Relaxed structures: Sc2MnS4

One point defect at a time was put into Sc2MnS4: S vacancy; Mn-on-Sc antisite; Li interstitial. The perfect cell has 28 atoms. Its lattice was held, and the atoms relaxed.

Sc2MnS4 (Fd-3m), spin-polarized, not the ground state, relaxed in r2SCAN+rVV10:
{"group": "Fd-3m", "origin": 2, "cell": {"a": 10.569}, "sites": [["Mn", "8b", 0.125, 0.125, 0.625], ["S", "32e", 0.0064, 0.0064, 0.2436], ["Sc", "16c", 0, 0, 0]]}

Sc2MnS4 (Fd-3m), spin-polarized, not the ground state, relaxed in HSE06:
{"group": "Fd-3m", "origin": 2, "cell": {"a": 10.626}, "sites": [["Mn", "8b", 0.125, 0.125, 0.625], ["S", "32e", 0.0075, 0.0075, 0.2425], ["Sc", "16c", 0, 0, 0]]}

Sc2MnS4 (Fd-3m), spin-polarized, not the ground state, relaxed in HISS:
{"group": "Fd-3m", "origin": 2, "cell": {"a": 10.63}, "sites": [["Mn", "8a", 0.125, 0.125, 0.125], ["S", "32e", 0.0079, 0.0079, 0.7421], ["Sc", "16d", 0, 0, 0.5]]}

A neutral S vacancy in Sc2MnS4 (Fd-3m), 28-atom cell, spin-polarized, not the ground state, relaxed in PBEsol (doubtful: a reported test of magnetic order or of stability may not show what is said of it):
27
Lattice="0 -5.2265 5.2265 0 -5.2265 -5.2265 10.4534 0 0" pbc="T T T"
Mn 5.331 -5.086 -5.086
S 9.244 -3.963 -3.963
S 1.295 -6.479 -3.95
Sc 1.339 -3.932 -3.932
S 6.609 -6.55 -3.778
S 3.914 -3.759 -3.759
Mn 7.795 -2.65 -2.65
S 9.291 -6.62 -1.393
S 1.295 -9.176 -1.252
S 6.609 -9.004 -1.323
Sc 6.905 -6.503 -1.276
S 1.437 -3.856 -1.289
Sc 1.24 -1.261 -1.261
S 9.161 -1.286 -1.286
S 6.441 -4 -1.229
Sc 3.933 -3.611 -1.214
S 3.868 -1.176 -1.176
Mn 0.04 -5.229 -0.003
S 6.441 -6.456 1.227
S 3.954 -3.964 1.262
Sc 6.537 -3.883 1.343
Sc 9.206 -1.308 1.267
S 1.437 -6.516 1.37
S 9.149 -3.876 1.351
Sc 3.933 -6.441 1.615
Mn 1.537 -3.643 1.584
Sc 9.206 -3.959 3.919

A neutral S vacancy in Sc2MnS4 (Fd-3m), 28-atom cell, spin-polarized, not the ground state, relaxed in r2SCAN+rVV10:
27
Lattice="0 -5.2847 5.2847 0 -5.2847 -5.2847 10.5694 0 0" pbc="T T T"
Mn 5.389 -5.15 -5.15
S 1.295 -6.526 -3.994
Sc 1.345 -3.956 -3.956
S 9.348 -4.01 -4.01
S 6.685 -6.649 -3.825
S 3.937 -3.805 -3.805
Mn 7.894 -2.665 -2.665
S 6.685 -9.11 -1.364
S 9.348 -6.689 -1.404
Sc 6.945 -6.586 -1.301
S 1.465 -3.877 -1.309
Sc 1.266 -1.264 -1.264
S 9.282 -1.275 -1.275
S 1.295 -9.279 -1.241
S 6.508 -4.062 -1.245
Sc 3.986 -3.669 -1.247
S 3.914 -1.219 -1.219
Mn 0.038 -5.286 -0.001
S 6.508 -6.53 1.222
S 4.02 -4.043 1.241
Sc 6.625 -3.94 1.345
Sc 9.301 -1.309 1.294
S 1.465 -6.594 1.408
S 9.247 -3.895 1.39
Sc 3.986 -6.532 1.616
Mn 1.589 -3.659 1.625
Sc 9.301 -3.991 3.975

A neutral Mn-on-Sc antisite in Sc2MnS4 (Fd-3m), 28-atom cell, spin-polarized, not the ground state, relaxed in r2SCAN:
{"group": "P2/m", "cell": {"a": 7.499, "b": 7.499, "c": 10.605, "beta": 90.0}, "sites": [["Mn", "1d", 0.5, 0, 0], ["Mn", "2m", 0.2515, 0, 0.6281], ["Mn", "2n", 0.251, 0.5, 0.8775], ["S", "2m", 0.015, 0, 0.2435], ["S", "2m", 0.4896, 0, 0.2344], ["S", "2n", 0.0133, 0.5, 0.2555], ["S", "2n", 0.4878, 0.5, 0.2566], ["S", "4o", 0.2508, 0.2617, 0.493], ["S", "4o", 0.2547, 0.2329, 0.005], ["Sc", "1a", 0, 0, 0], ["Sc", "1f", 0, 0.5, 0.5], ["Sc", "1h", 0.5, 0.5, 0.5], ["Sc", "4o", 0.2516, 0.2499, 0.2481]]}

A neutral Mn-on-Sc antisite in Sc2MnS4 (Fd-3m), 28-atom cell, spin-polarized, not the ground state, relaxed in PBEsol:
{"group": "P2/m", "cell": {"a": 7.391, "b": 7.391, "c": 10.453, "beta": 90.0}, "sites": [["Mn", "1d", 0.5, 0, 0], ["Mn", "2m", 0.2518, 0, 0.6282], ["Mn", "2n", 0.251, 0.5, 0.8781], ["S", "2m", 0.0125, 0, 0.2448], ["S", "2m", 0.4926, 0, 0.2341], ["S", "2n", 0.0107, 0.5, 0.254], ["S", "2n", 0.4909, 0.5, 0.2552], ["S", "4o", 0.2509, 0.259, 0.4941], ["S", "4o", 0.2574, 0.2332, 0.0034], ["Sc", "1a", 0, 0, 0], ["Sc", "1f", 0, 0.5, 0.5], ["Sc", "1h", 0.5, 0.5, 0.5], ["Sc", "4o", 0.252, 0.2498, 0.2479]]}

A neutral Mn-on-Sc antisite in Sc2MnS4 (Fd-3m), 28-atom cell, spin-polarized, not the ground state, relaxed in r2SCAN+rVV10:
{"group": "P2/m", "cell": {"a": 7.474, "b": 7.474, "c": 10.569, "beta": 90.0}, "sites": [["Mn", "1d", 0.5, 0, 0], ["Mn", "2m", 0.2515, 0, 0.6281], ["Mn", "2n", 0.2507, 0.5, 0.8776], ["S", "2m", 0.0146, 0, 0.2438], ["S", "2m", 0.4903, 0, 0.2345], ["S", "2n", 0.0128, 0.5, 0.2554], ["S", "2n", 0.4885, 0.5, 0.2563], ["S", "4o", 0.2509, 0.2612, 0.4932], ["S", "4o", 0.2549, 0.2332, 0.0047], ["Sc", "1a", 0, 0, 0], ["Sc", "1f", 0, 0.5, 0.5], ["Sc", "1h", 0.5, 0.5, 0.5], ["Sc", "4o", 0.2517, 0.2499, 0.248]]}

A neutral Mn-on-Sc antisite in Sc2MnS4 (Fd-3m), 28-atom cell, spin-polarized, not the ground state, relaxed in HSE06:
{"group": "P2/m", "cell": {"a": 7.514, "b": 7.514, "c": 10.626, "beta": 90.0}, "sites": [["Mn", "1d", 0.5, 0, 0], ["Mn", "2m", 0.2509, 0, 0.6281], ["Mn", "2n", 0.2504, 0.5, 0.8769], ["S", "2m", 0.017, 0, 0.2428], ["S", "2m", 0.488, 0, 0.2325], ["S", "2n", 0.0149, 0.5, 0.2574], ["S", "2n", 0.4859, 0.5, 0.2574], ["S", "4o", 0.2511, 0.2633, 0.492], ["S", "4o", 0.252, 0.2327, 0.0062], ["Sc", "1a", 0, 0, 0], ["Sc", "1f", 0, 0.5, 0.5], ["Sc", "1h", 0.5, 0.5, 0.5], ["Sc", "4o", 0.251, 0.2505, 0.2475]]}

A neutral Mn-on-Sc antisite in Sc2MnS4 (Fd-3m), 28-atom cell, spin-polarized, not the ground state, relaxed in HISS:
{"group": "P2/m", "cell": {"a": 7.517, "b": 7.517, "c": 10.63, "beta": 90.0}, "sites": [["Mn", "1d", 0.5, 0, 0], ["Mn", "2m", 0.2503, 0, 0.628], ["Mn", "2n", 0.2501, 0.5, 0.8766], ["S", "2m", 0.0179, 0, 0.2424], ["S", "2m", 0.4874, 0, 0.2324], ["S", "2n", 0.0157, 0.5, 0.2581], ["S", "2n", 0.4851, 0.5, 0.2577], ["S", "4o", 0.2512, 0.2328, 0.0067], ["S", "4o", 0.2512, 0.264, 0.4916], ["Sc", "1a", 0, 0, 0], ["Sc", "1f", 0, 0.5, 0.5], ["Sc", "1h", 0.5, 0.5, 0.5], ["Sc", "4o", 0.2509, 0.2507, 0.2474]]}

A neutral Li interstitial in Sc2MnS4 (Fd-3m), 28-atom cell, spin-polarized, not the ground state, relaxed in r2SCAN:
29
Lattice="0 -5.3025 5.3025 0 -5.3025 -5.3025 10.6049 0 0" pbc="T T T"
Mn 5.309 -5.309 -5.235
Sc 9.272 -6.66 -3.883
S 1.261 -6.55 -3.942
S 9.352 -4.062 -3.908
Sc 1.35 -3.942 -3.883
S 6.693 -6.692 -3.848
S 3.927 -3.923 -3.838
Sc 9.267 -9.278 -1.262
S 6.705 -9.218 -1.318
S 9.223 -6.664 -1.291
Sc 6.605 -6.639 -1.284
Sc 3.993 -3.976 -1.278
S 1.358 -3.931 -1.289
S 3.924 -1.405 -1.317
Sc 1.355 -1.323 -1.262
S 1.254 -9.298 -1.179
S 3.982 -6.571 -1.217
S 6.672 -4.039 -1.211
S 9.354 -1.349 -1.173
Mn 9.463 -4.172 -0.944
Li 1.055 -6.351 -0.802
S 6.507 -6.526 1.269
S 4.083 -4.069 1.28
Sc 3.934 -6.645 1.396
Sc 6.655 -3.965 1.4
S 1.404 -6.709 1.519
S 9.226 -3.929 1.478
Mn 7.897 -7.847 2.59
Mn 2.691 -2.729 2.621

A neutral Li interstitial in Sc2MnS4 (Fd-3m), 28-atom cell, spin-polarized, not the ground state, relaxed in PBEsol:
29
Lattice="0 -5.2265 5.2265 0 -5.2265 -5.2265 10.4534 0 0" pbc="T T T"
Mn 5.237 -5.23 -5.155
S 1.257 -6.463 -3.858
S 6.587 -6.592 -3.81
Sc 9.14 -6.567 -3.831
S 9.202 -3.993 -3.848
Sc 1.319 -3.874 -3.816
S 3.876 -3.88 -3.796
S 6.595 -9.101 -1.294
Sc 9.133 -9.136 -1.251
S 9.088 -6.555 -1.259
Sc 6.509 -6.545 -1.264
Sc 3.925 -3.916 -1.257
S 3.882 -1.368 -1.281
S 1.252 -9.144 -1.168
S 3.908 -6.488 -1.21
S 6.575 -3.973 -1.211
S 1.323 -3.871 -1.245
Sc 1.335 -1.3 -1.236
S 9.209 -1.327 -1.169
Mn 9.307 -4.098 -0.948
Li 1.07 -6.295 -0.847
S 6.428 -6.459 1.267
S 4.022 -3.998 1.277
Sc 3.877 -6.548 1.379
Sc 6.575 -3.924 1.368
S 9.124 -3.892 1.44
S 1.365 -6.589 1.497
Mn 7.798 -7.753 2.577
Mn 2.657 -2.691 2.59

A neutral Li interstitial in Sc2MnS4 (Fd-3m), 28-atom cell, spin-polarized, not the ground state, relaxed in r2SCAN+rVV10:
29
Lattice="0 -5.2847 5.2847 0 -5.2847 -5.2847 10.5694 0 0" pbc="T T T"
Mn 5.291 -5.29 -5.216
Sc 9.245 -6.644 -3.863
S 1.26 -6.526 -3.922
S 9.315 -4.05 -3.886
Sc 1.341 -3.922 -3.865
S 6.673 -6.67 -3.84
S 3.911 -3.908 -3.831
Sc 9.235 -9.251 -1.253
S 6.68 -9.191 -1.313
Sc 6.582 -6.618 -1.283
S 9.194 -6.645 -1.274
Sc 3.981 -3.96 -1.277
S 1.355 -3.918 -1.273
S 3.913 -1.395 -1.313
Sc 1.35 -1.315 -1.254
S 1.253 -9.263 -1.173
S 3.966 -6.55 -1.219
S 6.651 -4.023 -1.213
S 9.319 -1.347 -1.166
Mn 9.432 -4.158 -0.947
Li 1.063 -6.341 -0.818
S 6.479 -6.506 1.263
S 4.073 -4.051 1.274
Sc 3.912 -6.618 1.388
Sc 6.639 -3.954 1.394
S 1.383 -6.673 1.511
S 9.208 -3.93 1.474
Mn 7.867 -7.814 2.578
Mn 2.683 -2.725 2.61
